Monoclinic RbSnTe2F from first principles

RbSnTe2F was built from RbZrSe2F (P21/m) by replacing Zr by Sn, then replacing Se by Te.

We optimised the atoms and lattice with plane-wave r2SCAN in our DFT code, keeping the symmetry. For comparison we relaxed it with PBEsol (our DFT code) and the machine-learned potential PET-MAD-S 1.6.

Computing times, on virtual CPUs of a shared AMD EPYC server
Method | k-points | One run
r2SCAN (our DFT code) | 5×9×4 | 3.6 min on 1 CPU
r2SCAN (VASP) | 5×9×4 | not given
PBEsol (our DFT code) | 5×9×4 | 2 min on 1 CPU
LAK (VASP) | 5×9×4 | not given
SCAN+rVV10 (VASP) | 5×9×4 | not given
HSE06 (our DFT code) | 3×5×2 | 1.7 min on 2 CPUs
PET-MAD-S 1.6 | n/a | under 1 s on 1 CPU
One run is the wall time to compute the 10-atom cell from scratch, at fixed geometry with those k-points, plus any analysis of its bands, orbitals and charges, which differs between methods.

{"space_group": "P21/m (No. 11)", "abc_angstrom": [8.517, 4.313, 8.656], "angles": [90, 102.69, 90], "sites": [["F", "2e", 0.899, 0.25, 0.3355], ["Te", "2e", 0.4339, 0.25, 0.5912], ["Te", "2e", 0.272, 0.25, 0.0073], ["Rb", "2e", 0.1003, 0.75, 0.3274], ["Sn", "2e", 0.6595, 0.25, 0.1943]]}

Rb has 3 F at 2.77 to 2.92 Å; Sn has 1 F at 2.14 and 4 Te at 2.91 to 3.06 Å.

Formation energy (eV/atom): r2SCAN gives −1.273, PBEsol gives −1.150, PET-MAD-S 1.6 gives −1.298
Volume per atom (Å³): r2SCAN gives 31.02, PBEsol gives 30.13, PET-MAD-S 1.6 gives 30.97
Bulk modulus (GPa): PBEsol gives 20, PET-MAD-S 1.6 gives 19
Shear modulus (GPa): PBEsol gives 12, PET-MAD-S 1.6 gives 11
Debye temperature from elasticity (K): PBEsol gives 161, PET-MAD-S 1.6 gives 157
Highest TO phonon at Γ (cm⁻¹): PBEsol gives 329, PET-MAD-S 1.6 gives 357

It has no band gap in r2SCAN.

At 0 K, PBEsol finds no imaginary vibration at the zone centre.